Relaxed structures: Sr2IrO4

Biaxial strain was applied to Sr2IrO4 in the (100) plane. Positive strain is tensile. Indices refer to the conventional cell of the ordered crystal (P4/mmm). The atoms and the rest of the lattice relaxed, so that the only stress is the imposed one.

Sr2IrO4 (P4/mmm), -1% biaxial strain in the (100) plane, spin-polarized, relaxed in r2SCAN (VASP):
{"group": "Pmmm", "cell": {"a": 3.357, "b": 5.773, "c": 5.853}, "sites": [["Ir", "1a", 0, 0, 0], ["O", "4u", 0, 0.2332, 0.232], ["Sr", "1d", 0.5, 0, 0.5], ["Sr", "1f", 0.5, 0.5, 0]]}

Sr2IrO4 (P4/mmm), -1% biaxial strain in the (100) plane, spin-polarized, relaxed in PBEsol (VASP):
{"group": "Pmmm", "cell": {"a": 3.222, "b": 5.72, "c": 5.859}, "sites": [["Ir", "1a", 0, 0, 0], ["O", "4u", 0, 0.2346, 0.2336], ["Sr", "1d", 0.5, 0, 0.5], ["Sr", "1f", 0.5, 0.5, 0]]}

Sr2IrO4 (P4/mmm), -2% biaxial strain in the (100) plane, spin-polarized, relaxed in r2SCAN (VASP):
{"group": "Pmmm", "cell": {"a": 3.323, "b": 5.715, "c": 5.875}, "sites": [["Ir", "1a", 0, 0, 0], ["O", "4u", 0, 0.2344, 0.232], ["Sr", "1d", 0.5, 0, 0.5], ["Sr", "1f", 0.5, 0.5, 0]]}

Sr2IrO4 (P4/mmm), -2% biaxial strain in the (100) plane, spin-polarized, relaxed in PBEsol (VASP):
{"group": "Pmmm", "cell": {"a": 3.19, "b": 5.662, "c": 5.887}, "sites": [["Ir", "1a", 0, 0, 0], ["O", "4u", 0, 0.2356, 0.2337], ["Sr", "1d", 0.5, 0, 0.5], ["Sr", "1f", 0.5, 0.5, 0]]}

Sr2IrO4 (P4/mmm), -3% biaxial strain in the (100) plane, spin-polarized, relaxed in r2SCAN (VASP):
{"group": "Pmmm", "cell": {"a": 3.29, "b": 5.657, "c": 5.899}, "sites": [["Ir", "1a", 0, 0, 0], ["O", "4u", 0, 0.2355, 0.2321], ["Sr", "1d", 0.5, 0, 0.5], ["Sr", "1f", 0.5, 0.5, 0]]}

Sr2IrO4 (P4/mmm), -3% biaxial strain in the (100) plane, spin-polarized, relaxed in PBEsol (VASP):
{"group": "Pmmm", "cell": {"a": 3.157, "b": 5.604, "c": 5.913}, "sites": [["Ir", "1a", 0, 0, 0], ["O", "4u", 0, 0.2367, 0.2338], ["Sr", "1d", 0.5, 0, 0.5], ["Sr", "1f", 0.5, 0.5, 0]]}

Sr2IrO4 (P4/mmm), -3% biaxial strain in the (100) plane, other dimensions held, spin-polarized, relaxed in r2SCAN (VASP):
{"group": "Pmmm", "cell": {"a": 3.29, "b": 5.657, "c": 5.832}, "sites": [["Ir", "1a", 0, 0, 0], ["O", "4u", 0, 0.2362, 0.2337], ["Sr", "1d", 0.5, 0, 0.5], ["Sr", "1f", 0.5, 0.5, 0]]}

Sr2IrO4 (P4/mmm), -3% biaxial strain in the (100) plane, other dimensions held, spin-polarized, relaxed in PBEsol (VASP):
{"group": "Pmmm", "cell": {"a": 3.157, "b": 5.604, "c": 5.777}, "sites": [["Ir", "1a", 0, 0, 0], ["O", "4u", 0, 0.2386, 0.2364], ["Sr", "1d", 0.5, 0, 0.5], ["Sr", "1f", 0.5, 0.5, 0]]}
